Relaxed structures: V2Rh3

Films of V2Rh3 with (001) faces were cut to different thicknesses. Each has the bulk's composition, and bare surfaces. Indices refer to the conventional cell of the ordered crystal (Immm). On the cubic axes of the simpler crystal in which V and Rh aren't told apart, (001) is of the type {110}. The in-plane lattice was held at the bulk's, and all atoms relaxed.

V2Rh3 (Immm), relaxed in r2SCAN+SOC:
{"group": "Immm", "cell": {"a": 2.73, "b": 3.556, "c": 13.952}, "sites": [["Rh", "2a", 0, 0, 0], ["Rh", "4i", 0, 0, 0.1932], ["V", "4i", 0, 0, 0.3945]]}

The (001) surface of V2Rh3 (Immm), 6.9 Å film, relaxed in r2SCAN:
5
Lattice="3.5553 0 0 0 2.7291 0 0 0 18.3485" pbc="T T F"
Rh 1.778 1.365 6.562
V 0 0 7.757
Rh 1.778 1.365 9.174
V 0 0 10.592
Rh 1.778 1.365 11.786

The (001) surface of V2Rh3 (Immm), 6.9 Å film, relaxed in PBEsol:
5
Lattice="3.5748 0 0 0 2.7046 0 0 0 18.3485" pbc="T T F"
Rh 1.787 1.352 6.587
V 0 0 7.774
Rh 1.787 1.352 9.174
V 0 0 10.574
Rh 1.787 1.352 11.761

The (001) surface of V2Rh3 (Immm), 6.9 Å film, relaxed in r2SCAN+SOC:
5
Lattice="3.5558 0 0 0 2.7298 0 0 0 18.3485" pbc="T T F"
Rh 1.778 1.365 6.561
V 0 0 7.754
Rh 1.778 1.365 9.174
V 0 0 10.594
Rh 1.778 1.365 11.787

The (001) surface of V2Rh3 (Immm), 13.7 Å film, relaxed in r2SCAN:
10
Lattice="3.5553 0 0 0 2.7291 0 0 0 25.2224" pbc="T T F"
Rh 1.778 1.365 6.488
V 0 0 7.696
Rh 1.778 1.365 9.12
V 0 0 10.605
Rh 1.778 1.365 11.819
Rh 0 0 13.403
V 1.778 1.365 14.618
Rh 0 0 16.102
V 1.778 1.365 17.526
Rh 0 0 18.734

The (001) surface of V2Rh3 (Immm), 13.7 Å film, relaxed in PBEsol:
10
Lattice="3.5748 0 0 0 2.7046 0 0 0 25.2224" pbc="T T F"
Rh 1.787 1.352 6.56
V 0 0 7.753
Rh 1.787 1.352 9.166
V 0 0 10.624
Rh 1.787 1.352 11.842
Rh 0 0 13.381
V 1.787 1.352 14.599
Rh 0 0 16.056
V 1.787 1.352 17.47
Rh 0 0 18.662

The (001) surface of V2Rh3 (Immm), 13.7 Å film, relaxed in r2SCAN+SOC:
10
Lattice="3.5558 0 0 0 2.7298 0 0 0 25.2224" pbc="T T F"
Rh 1.778 1.365 6.488
V 0 0 7.696
Rh 1.778 1.365 9.121
V 0 0 10.605
Rh 1.778 1.365 11.82
Rh 0 0 13.403
V 1.778 1.365 14.618
Rh 0 0 16.101
V 1.778 1.365 17.526
Rh 0 0 18.734

The (001) surface of V2Rh3 (Immm), 20.6 Å film, relaxed in r2SCAN:
15
Lattice="3.5553 0 0 0 2.7291 0 0 0 32.0963" pbc="T T F"
Rh 1.778 1.365 6.442
V 0 0 7.653
Rh 1.778 1.365 9.07
V 0 0 10.56
Rh 1.778 1.365 11.76
Rh 0 0 13.346
V 1.778 1.365 14.579
Rh 0 0 16.048
V 1.778 1.365 17.518
Rh 0 0 18.75
Rh 1.778 1.365 20.336
V 0 0 21.536
Rh 1.778 1.365 23.027
V 0 0 24.443
Rh 1.778 1.365 25.654

The (001) surface of V2Rh3 (Immm), 20.6 Å film, relaxed in PBEsol:
15
Lattice="3.5748 0 0 0 2.7046 0 0 0 32.0963" pbc="T T F"
Rh 1.787 1.352 6.558
V 0 0 7.755
Rh 1.787 1.352 9.16
V 0 0 10.624
Rh 1.787 1.352 11.83
Rh 0 0 13.369
V 1.787 1.352 14.601
Rh 0 0 16.048
V 1.787 1.352 17.496
Rh 0 0 18.727
Rh 1.787 1.352 20.267
V 0 0 21.472
Rh 1.787 1.352 22.936
V 0 0 24.342
Rh 1.787 1.352 25.539

The (001) surface of V2Rh3 (Immm), 20.6 Å film, relaxed in r2SCAN+SOC:
15
Lattice="3.5558 0 0 0 2.7298 0 0 0 32.0963" pbc="T T F"
Rh 1.778 1.365 6.442
V 0 0 7.653
Rh 1.778 1.365 9.071
V 0 0 10.56
Rh 1.778 1.365 11.762
Rh 0 0 13.346
V 1.778 1.365 14.579
Rh 0 0 16.048
V 1.778 1.365 17.517
Rh 0 0 18.75
Rh 1.778 1.365 20.335
V 0 0 21.536
Rh 1.778 1.365 23.025
V 0 0 24.443
Rh 1.778 1.365 25.654
